Crystal record: CaZrPb2O6 (P4mm)

This crystal was derived from BaTiPb2O6 (P4mm; itself made from BaTiO3 by substitution) by replacing Ba by Ca, then replacing Ti by Zr.

How was it computed?
The geometry is from r2SCAN (VASP, 520 eV cutoff) under symmetry constraints. Single-point runs followed with G0W0@PBE (VASP). Values from PBEsol (VASP) follow a separate relaxation.

Computing times, on virtual CPUs of a shared Intel Xeon server
Method | k-points | One run
r2SCAN (VASP) | 6×6×3 | 3.4 min on 1 CPU
PBEsol (VASP) | 6×6×3 | 94 s on 1 CPU
SCAN (VASP) | 6×6×3 | 3.8 min on 1 CPU
HSE06 (VASP) | 4×4×2 | 5.6 min on 8 CPUs
G0W0@PBE (VASP) | 3×3×1 | 9.4 min on 8 CPUs
One run is the wall time to compute the 10-atom cell from scratch, at fixed geometry with those k-points, plus any analysis of its bands, orbitals and charges, which differs between methods.

A machine-learned potential finds that this structure, once disturbed, distorts and gains at least 40 meV per atom. The G0W0@PBE k-mesh misses a band edge, which was reached by a step of 0.27 eV along the r2SCAN bands. Spin-orbit coupling is left out of the properties listed below, though the crystal holds Pb. A review of the runs doubts the volume per atom from MACE-MPA-0, as this method may have relaxed the cell to another structure than the given one.

Where are the atoms?
The crystal is tetragonal (P4mm). Its primitive cell in fractional coordinates:
a, b, c = 4.137, 4.137, 8.713 Å; α, β, γ = 90°, 90°, 90°
O 0 0 0.2386
O 0.5 0 0.9807
O 0 0.5 0.9807
O 0 0 0.7527
O 0.5 0 0.4524
O 0 0.5 0.4524
Zr 0 0 0.0157
Ca 0.5 0.5 0.3087
Pb 0 0 0.5126
Pb 0.5 0.5 0.8055

What is known of its stability?
At 0 K, PBEsol finds it unstable, with imaginary vibration at the zone centre (down to 90i cm⁻¹).

What does the calculation predict?
Band gap (eV): r2SCAN gives 1.37, G0W0@PBE gives 1.52, PBEsol gives 1.01
Formation energy (eV/atom): r2SCAN gives −2.271, PBEsol gives −2.117
Volume per atom (Å³): r2SCAN gives 14.91, PBEsol gives 14.79
Harmonic-mean electron mass (m_e): r2SCAN gives 0.285, PBEsol gives 0.286

In r2SCAN the gap is indirect; the valence edge is mainly O p; the conduction edge is mainly Pb s and O p. The machine-learned potential MACE-MPA-0 disagrees on the volume per atom, giving 16.62 Å³. The hybrid HSE06 in the program VASP disagrees on the band gap, giving 2.10 eV.